Relaxed structures: BaTi2O5

In BaTi2O5, every Ti atom was replaced by V, Ge, Mo or Sn. Each began in the structure of BaTi2O5, and the atoms and the lattice relaxed within its symmetry.

BaV2O5 (C2/m), spin-polarized, unstable to distortion according to a learned potential, relaxed in PBEsol (VASP) (doubtful):
{"group": "C2/m", "cell": {"a": 16.472, "b": 3.828, "c": 9.14, "beta": 102.96}, "sites": [["Ba", "2a", 0, 0, 0], ["Ba", "4i", 0.1229, 0, 0.4742], ["O", "2d", 0, 0.5, 0.5], ["O", "4i", 0.0396, 0, 0.7121], ["O", "4i", 0.0615, 0.5, 0.2197], ["O", "4i", 0.1079, 0.5, 0.926], ["O", "4i", 0.1552, 0.5, 0.6796], ["O", "4i", 0.1703, 0, 0.1596], ["O", "4i", 0.2155, 0.5, 0.3747], ["O", "4i", 0.2337, 0, 0.9006], ["V", "4i", 0.0415, 0.5, 0.7144], ["V", "4i", 0.1692, 0.5, 0.1933], ["V", "4i", 0.2109, 0.5, 0.8689]]}

BaGe2O5 (C2/m), relaxed in PBEsol (VASP):
{"group": "C2/m", "cell": {"a": 16.33, "b": 3.86, "c": 9.512, "beta": 99.4}, "sites": [["Ba", "2a", 0, 0, 0], ["Ba", "4i", 0.1402, 0, 0.4988], ["Ge", "4i", 0.0277, 0.5, 0.6929], ["Ge", "4i", 0.1662, 0.5, 0.1855], ["Ge", "4i", 0.2042, 0.5, 0.8838], ["O", "2d", 0, 0.5, 0.5], ["O", "4i", 0.0274, 0, 0.7017], ["O", "4i", 0.0531, 0.5, 0.1993], ["O", "4i", 0.12, 0.5, 0.985], ["O", "4i", 0.1409, 0.5, 0.7091], ["O", "4i", 0.1897, 0, 0.1685], ["O", "4i", 0.2056, 0.5, 0.37], ["O", "4i", 0.2294, 0, 0.901]]}

BaMo2O5 (C2/m), relaxed in PBEsol (VASP):
{"group": "C2/m", "cell": {"a": 16.916, "b": 3.999, "c": 9.022, "beta": 101.65}, "sites": [["Ba", "2a", 0, 0, 0], ["Ba", "4i", 0.139, 0, 0.4755], ["Mo", "4i", 0.0405, 0.5, 0.7126], ["Mo", "4i", 0.1702, 0.5, 0.1588], ["Mo", "4i", 0.2172, 0.5, 0.8966], ["O", "2d", 0, 0.5, 0.5], ["O", "4i", 0.0377, 0, 0.7123], ["O", "4i", 0.0607, 0.5, 0.2119], ["O", "4i", 0.1021, 0.5, 0.9344], ["O", "4i", 0.1513, 0.5, 0.6827], ["O", "4i", 0.1649, 0, 0.1581], ["O", "4i", 0.2075, 0, 0.8788], ["O", "4i", 0.2142, 0.5, 0.3648]]}

BaSn2O5 (C2/m), relaxed in PBEsol (VASP):
{"group": "C2/m", "cell": {"a": 17.941, "b": 4.095, "c": 9.808, "beta": 100.5}, "sites": [["Ba", "2a", 0, 0, 0], ["Ba", "4i", 0.15, 0, 0.505], ["O", "2d", 0, 0.5, 0.5], ["O", "4i", 0.0412, 0, 0.7273], ["O", "4i", 0.0469, 0.5, 0.1842], ["O", "4i", 0.1146, 0.5, 0.9638], ["O", "4i", 0.1486, 0.5, 0.6853], ["O", "4i", 0.1826, 0, 0.1663], ["O", "4i", 0.2018, 0.5, 0.3822], ["O", "4i", 0.2364, 0, 0.9028], ["Sn", "4i", 0.0363, 0.5, 0.7044], ["Sn", "4i", 0.1581, 0.5, 0.1825], ["Sn", "4i", 0.2075, 0.5, 0.8767]]}

BaMo2O5 (C2/m), held on the lattice of BaTi2O5, relaxed in r2SCAN (VASP):
{"group": "C2/m", "cell": {"a": 16.967, "b": 3.892, "c": 9.515, "beta": 103.07}, "sites": [["Ba", "2a", 0, 0, 0], ["Ba", "4i", 0.1168, 0, 0.4627], ["Mo", "4i", 0.0589, 0.5, 0.7295], ["Mo", "4i", 0.1672, 0.5, 0.1883], ["Mo", "4i", 0.2003, 0.5, 0.8586], ["O", "2d", 0, 0.5, 0.5], ["O", "4i", 0.0504, 0, 0.7232], ["O", "4i", 0.0573, 0.5, 0.2155], ["O", "4i", 0.1079, 0.5, 0.9565], ["O", "4i", 0.1604, 0.5, 0.6541], ["O", "4i", 0.1686, 0, 0.174], ["O", "4i", 0.2155, 0.5, 0.3721], ["O", "4i", 0.2303, 0, 0.9038]]}

BaMo2O5 (C2/m), held on the lattice of BaTi2O5, relaxed in PBEsol (VASP):
{"group": "C2/m", "cell": {"a": 16.865, "b": 3.875, "c": 9.443, "beta": 103.07}, "sites": [["Ba", "2a", 0, 0, 0], ["Ba", "4i", 0.1191, 0, 0.4636], ["Mo", "4i", 0.0576, 0.5, 0.7278], ["Mo", "4i", 0.1675, 0.5, 0.186], ["Mo", "4i", 0.2015, 0.5, 0.8592], ["O", "2d", 0, 0.5, 0.5], ["O", "4i", 0.0506, 0, 0.7227], ["O", "4i", 0.0576, 0.5, 0.2155], ["O", "4i", 0.1073, 0.5, 0.9544], ["O", "4i", 0.1598, 0.5, 0.6529], ["O", "4i", 0.1688, 0, 0.1743], ["O", "4i", 0.2157, 0.5, 0.3731], ["O", "4i", 0.2296, 0, 0.9051]]}
